Relaxed structures: BaSr3Zn2

In BaSr3Zn2, one Sr atom in 12 (13-fold site) was replaced by K, Zr or La. All runs used one cell of 24 atoms, in which the atoms and the lattice relaxed.

BaSr3Zn2 (P4mm), relaxed in r2SCAN:
{"group": "P4mm", "cell": {"a": 3.989, "c": 14.676}, "sites": [["Ba", "1b", 0.5, 0.5, 0.9942], ["Sr", "1a", 0, 0, 0.243], ["Sr", "1a", 0, 0, 0.4999], ["Sr", "1b", 0.5, 0.5, 0.732], ["Zn", "1a", 0, 0, 0.8558], ["Zn", "1b", 0.5, 0.5, 0.3703]]}

BaSr3Zn2 (P4mm), relaxed in r2SCAN+SOC:
{"group": "P4mm", "cell": {"a": 3.988, "c": 14.671}, "sites": [["Ba", "1a", 0, 0, 0.9943], ["Sr", "1a", 0, 0, 0.7319], ["Sr", "1b", 0.5, 0.5, 0.2429], ["Sr", "1b", 0.5, 0.5, 0.4999], ["Zn", "1a", 0, 0, 0.3703], ["Zn", "1b", 0.5, 0.5, 0.8558]]}

BaSr3Zn2 (P4mm), relaxed in HSE06:
{"group": "P4mm", "cell": {"a": 4.039, "c": 14.751}, "sites": [["Ba", "1a", 0, 0, 0.9959], ["Sr", "1a", 0, 0, 0.73], ["Sr", "1b", 0.5, 0.5, 0.2408], ["Sr", "1b", 0.5, 0.5, 0.5014], ["Zn", "1a", 0, 0, 0.3701], ["Zn", "1b", 0.5, 0.5, 0.8569]]}

BaSr3Zn2 (P4mm), relaxed in HSEsol:
{"group": "P4mm", "cell": {"a": 3.97, "c": 14.514}, "sites": [["Ba", "1a", 0, 0, 0.9959], ["Sr", "1a", 0, 0, 0.731], ["Sr", "1b", 0.5, 0.5, 0.2403], ["Sr", "1b", 0.5, 0.5, 0.501], ["Zn", "1a", 0, 0, 0.3695], ["Zn", "1b", 0.5, 0.5, 0.8575]]}

K substituting for Sr (13-fold site) in BaSr3Zn2 (P4mm), 1 in 12, relaxed in r2SCAN:
{"group": "I4mm", "cell": {"a": 8.014, "c": 29.312}, "sites": [["Ba", "8c", 0.25, 0.25, 0.2521], ["K", "2a", 0, 0, 0.4955], ["Sr", "2a", 0, 0, 0.0003], ["Sr", "2a", 0, 0, 0.1298], ["Sr", "2a", 0, 0, 0.6242], ["Sr", "4b", 0, 0.5, 0.0023], ["Sr", "4b", 0, 0.5, 0.13], ["Sr", "8c", 0.2484, 0.2484, 0.8829], ["Zn", "2a", 0, 0, 0.3228], ["Zn", "2a", 0, 0, 0.821], ["Zn", "4b", 0, 0.5, 0.3214], ["Zn", "8c", 0.2413, 0.2413, 0.0672]]}

K substituting for Sr (13-fold site) in BaSr3Zn2 (P4mm), 1 in 12, relaxed in PBEsol:
{"group": "I4mm", "cell": {"a": 7.876, "c": 28.463}, "sites": [["Ba", "8c", 0.25, 0.25, 0.2511], ["K", "2a", 0, 0, 0.4954], ["Sr", "2a", 0, 0, 0.1316], ["Sr", "2a", 0, 0, 0.6264], ["Sr", "2a", 0, 0, 0], ["Sr", "4b", 0, 0.5, 0.0017], ["Sr", "4b", 0, 0.5, 0.1316], ["Sr", "8c", 0.2484, 0.2484, 0.8831], ["Zn", "2a", 0, 0, 0.3212], ["Zn", "2a", 0, 0, 0.8198], ["Zn", "4b", 0, 0.5, 0.3203], ["Zn", "8c", 0.2412, 0.2412, 0.0679]]}

K substituting for Sr (13-fold site) in BaSr3Zn2 (P4mm), 1 in 12, relaxed in r2SCAN+SOC:
{"group": "I4mm", "cell": {"a": 8.013, "c": 29.309}, "sites": [["Ba", "8c", 0.25, 0.25, 0.2521], ["K", "2a", 0, 0, 0.4955], ["Sr", "2a", 0, 0, 0.0003], ["Sr", "2a", 0, 0, 0.1298], ["Sr", "2a", 0, 0, 0.6242], ["Sr", "4b", 0, 0.5, 0.0023], ["Sr", "4b", 0, 0.5, 0.1301], ["Sr", "8c", 0.2484, 0.2484, 0.8829], ["Zn", "2a", 0, 0, 0.3228], ["Zn", "2a", 0, 0, 0.821], ["Zn", "4b", 0, 0.5, 0.3214], ["Zn", "8c", 0.2413, 0.2413, 0.0672]]}

K substituting for Sr (13-fold site) in BaSr3Zn2 (P4mm), 1 in 12, relaxed in HSE06:
{"group": "I4mm", "cell": {"a": 8.128, "c": 29.401}, "sites": [["Ba", "8c", 0.25, 0.25, 0.7511], ["K", "2a", 0, 0, 0.4951], ["Sr", "2a", 0, 0, 0.1309], ["Sr", "2a", 0, 0, 0.6261], ["Sr", "2a", 0, 0, 0.9996], ["Sr", "4b", 0, 0.5, 0.0012], ["Sr", "4b", 0, 0.5, 0.1309], ["Sr", "8c", 0.2485, 0.2485, 0.8841], ["Zn", "2a", 0, 0, 0.3219], ["Zn", "2a", 0, 0, 0.8206], ["Zn", "4b", 0, 0.5, 0.321], ["Zn", "8c", 0.2422, 0.2422, 0.0672]]}

K substituting for Sr (13-fold site) in BaSr3Zn2 (P4mm), 1 in 12, relaxed in HSEsol:
{"group": "I4mm", "cell": {"a": 7.984, "c": 28.951}, "sites": [["Ba", "8c", 0.2499, 0.2499, 0.2512], ["K", "2a", 0, 0, 0.4953], ["Sr", "2a", 0, 0, 0.131], ["Sr", "2a", 0, 0, 0.6262], ["Sr", "2a", 0, 0, 0.9998], ["Sr", "4b", 0, 0.5, 0.0014], ["Sr", "4b", 0, 0.5, 0.1311], ["Sr", "8c", 0.2486, 0.2486, 0.8835], ["Zn", "2a", 0, 0, 0.3216], ["Zn", "2a", 0, 0, 0.8203], ["Zn", "4b", 0, 0.5, 0.3207], ["Zn", "8c", 0.2418, 0.2418, 0.0675]]}

Zr substituting for Sr (13-fold site) in BaSr3Zn2 (P4mm), 1 in 12, relaxed in r2SCAN:
{"group": "I4mm", "cell": {"a": 7.873, "c": 28.823}, "sites": [["Ba", "8c", 0.2493, 0.2493, 0.7548], ["Sr", "2a", 0, 0, 0.0038], ["Sr", "2a", 0, 0, 0.1282], ["Sr", "2a", 0, 0, 0.6298], ["Sr", "4b", 0, 0.5, 0.1235], ["Sr", "4b", 0, 0.5, 0.4961], ["Sr", "8c", 0.2453, 0.2453, 0.3893], ["Zn", "2a", 0, 0, 0.3234], ["Zn", "2a", 0, 0, 0.8273], ["Zn", "4b", 0, 0.5, 0.3273], ["Zn", "8c", 0.2164, 0.2164, 0.5553], ["Zr", "2a", 0, 0, 0.5056]]}

Zr substituting for Sr (13-fold site) in BaSr3Zn2 (P4mm), 1 in 12, relaxed in PBEsol:
{"group": "I4mm", "cell": {"a": 7.746, "c": 27.989}, "sites": [["Ba", "8c", 0.2493, 0.2493, 0.7537], ["Sr", "2a", 0, 0, 0.0027], ["Sr", "2a", 0, 0, 0.1292], ["Sr", "2a", 0, 0, 0.6309], ["Sr", "4b", 0, 0.5, 0.1257], ["Sr", "4b", 0, 0.5, 0.4961], ["Sr", "8c", 0.2449, 0.2449, 0.3898], ["Zn", "2a", 0, 0, 0.3221], ["Zn", "2a", 0, 0, 0.8263], ["Zn", "4b", 0, 0.5, 0.3259], ["Zn", "8c", 0.2191, 0.2191, 0.556], ["Zr", "2a", 0, 0, 0.5048]]}

Zr substituting for Sr (13-fold site) in BaSr3Zn2 (P4mm), 1 in 12, relaxed in r2SCAN+SOC:
{"group": "I4mm", "cell": {"a": 7.872, "c": 28.821}, "sites": [["Ba", "8c", 0.2493, 0.2493, 0.7548], ["Sr", "2a", 0, 0, 0.0039], ["Sr", "2a", 0, 0, 0.1282], ["Sr", "2a", 0, 0, 0.6298], ["Sr", "4b", 0, 0.5, 0.1235], ["Sr", "4b", 0, 0.5, 0.4961], ["Sr", "8c", 0.2453, 0.2453, 0.3893], ["Zn", "2a", 0, 0, 0.3234], ["Zn", "2a", 0, 0, 0.8273], ["Zn", "4b", 0, 0.5, 0.3274], ["Zn", "8c", 0.2164, 0.2164, 0.5553], ["Zr", "2a", 0, 0, 0.5056]]}

Zr substituting for Sr (13-fold site) in BaSr3Zn2 (P4mm), 1 in 12, relaxed in HSE06:
{"group": "I4mm", "cell": {"a": 7.968, "c": 28.875}, "sites": [["Ba", "8c", 0.2494, 0.2494, 0.754], ["Sr", "2a", 0, 0, 0.0029], ["Sr", "2a", 0, 0, 0.1292], ["Sr", "2a", 0, 0, 0.6301], ["Sr", "4b", 0, 0.5, 0.125], ["Sr", "4b", 0, 0.5, 0.4957], ["Sr", "8c", 0.2449, 0.2449, 0.3906], ["Zn", "2a", 0, 0, 0.323], ["Zn", "2a", 0, 0, 0.8273], ["Zn", "4b", 0, 0.5, 0.3269], ["Zn", "8c", 0.2145, 0.2145, 0.5549], ["Zr", "2a", 0, 0, 0.5044]]}

Zr substituting for Sr (13-fold site) in BaSr3Zn2 (P4mm), 1 in 12, relaxed in HSEsol:
{"group": "I4mm", "cell": {"a": 7.833, "c": 28.447}, "sites": [["Ba", "8c", 0.2491, 0.2491, 0.7542], ["Sr", "2a", 0, 0, 0.0033], ["Sr", "2a", 0, 0, 0.1292], ["Sr", "2a", 0, 0, 0.6305], ["Sr", "4b", 0, 0.5, 0.1246], ["Sr", "4b", 0, 0.5, 0.4957], ["Sr", "8c", 0.2449, 0.2449, 0.3902], ["Zn", "2a", 0, 0, 0.3229], ["Zn", "2a", 0, 0, 0.8271], ["Zn", "4b", 0, 0.5, 0.3268], ["Zn", "8c", 0.2147, 0.2147, 0.5552], ["Zr", "2a", 0, 0, 0.504]]}

La substituting for Sr (13-fold site) in BaSr3Zn2 (P4mm), 1 in 12, relaxed in r2SCAN:
{"group": "I4mm", "cell": {"a": 7.956, "c": 29.109}, "sites": [["Ba", "8c", 0.2496, 0.2496, 0.7534], ["La", "2a", 0, 0, 0.5041], ["Sr", "2a", 0, 0, 0.0012], ["Sr", "2a", 0, 0, 0.1283], ["Sr", "2a", 0, 0, 0.6289], ["Sr", "4b", 0, 0.5, 0.1263], ["Sr", "4b", 0, 0.5, 0.4983], ["Sr", "8c", 0.2483, 0.2483, 0.3857], ["Zn", "2a", 0, 0, 0.3228], ["Zn", "2a", 0, 0, 0.8241], ["Zn", "4b", 0, 0.5, 0.3239], ["Zn", "8c", 0.2372, 0.2372, 0.5618]]}

La substituting for Sr (13-fold site) in BaSr3Zn2 (P4mm), 1 in 12, relaxed in PBEsol:
{"group": "I4mm", "cell": {"a": 7.825, "c": 28.207}, "sites": [["Ba", "8c", 0.2495, 0.2495, 0.7522], ["La", "2a", 0, 0, 0.5035], ["Sr", "2a", 0, 0, 0.0005], ["Sr", "2a", 0, 0, 0.1296], ["Sr", "2a", 0, 0, 0.6301], ["Sr", "4b", 0, 0.5, 0.1283], ["Sr", "4b", 0, 0.5, 0.4981], ["Sr", "8c", 0.248, 0.248, 0.3862], ["Zn", "2a", 0, 0, 0.3217], ["Zn", "2a", 0, 0, 0.8232], ["Zn", "4b", 0, 0.5, 0.3227], ["Zn", "8c", 0.2385, 0.2385, 0.5625]]}

La substituting for Sr (13-fold site) in BaSr3Zn2 (P4mm), 1 in 12, relaxed in r2SCAN+SOC:
{"group": "I4mm", "cell": {"a": 7.955, "c": 29.107}, "sites": [["Ba", "8c", 0.2496, 0.2496, 0.7534], ["La", "2a", 0, 0, 0.504], ["Sr", "2a", 0, 0, 0.0012], ["Sr", "2a", 0, 0, 0.1283], ["Sr", "2a", 0, 0, 0.6289], ["Sr", "4b", 0, 0.5, 0.1263], ["Sr", "4b", 0, 0.5, 0.4983], ["Sr", "8c", 0.2482, 0.2482, 0.3857], ["Zn", "2a", 0, 0, 0.3228], ["Zn", "2a", 0, 0, 0.8241], ["Zn", "4b", 0, 0.5, 0.3238], ["Zn", "8c", 0.2372, 0.2372, 0.5618]]}

La substituting for Sr (13-fold site) in BaSr3Zn2 (P4mm), 1 in 12, relaxed in HSE06:
{"group": "I4mm", "cell": {"a": 8.055, "c": 29.236}, "sites": [["Ba", "8c", 0.2497, 0.2497, 0.7526], ["La", "2a", 0, 0, 0.5032], ["Sr", "2a", 0, 0, 0.0004], ["Sr", "2a", 0, 0, 0.1295], ["Sr", "2a", 0, 0, 0.6298], ["Sr", "4b", 0, 0.5, 0.1274], ["Sr", "4b", 0, 0.5, 0.4976], ["Sr", "8c", 0.2481, 0.2481, 0.3869], ["Zn", "2a", 0, 0, 0.3221], ["Zn", "2a", 0, 0, 0.8237], ["Zn", "4b", 0, 0.5, 0.3232], ["Zn", "8c", 0.2356, 0.2356, 0.5616]]}

La substituting for Sr (13-fold site) in BaSr3Zn2 (P4mm), 1 in 12, relaxed in HSEsol:
{"group": "I4mm", "cell": {"a": 7.922, "c": 28.738}, "sites": [["Ba", "8c", 0.2495, 0.2495, 0.7526], ["La", "2a", 0, 0, 0.503], ["Sr", "2a", 0, 0, 0.0007], ["Sr", "2a", 0, 0, 0.1297], ["Sr", "2a", 0, 0, 0.6297], ["Sr", "4b", 0, 0.5, 0.1275], ["Sr", "4b", 0, 0.5, 0.4978], ["Sr", "8c", 0.248, 0.248, 0.3865], ["Zn", "2a", 0, 0, 0.3221], ["Zn", "2a", 0, 0, 0.8236], ["Zn", "4b", 0, 0.5, 0.3231], ["Zn", "8c", 0.2356, 0.2356, 0.5619]]}
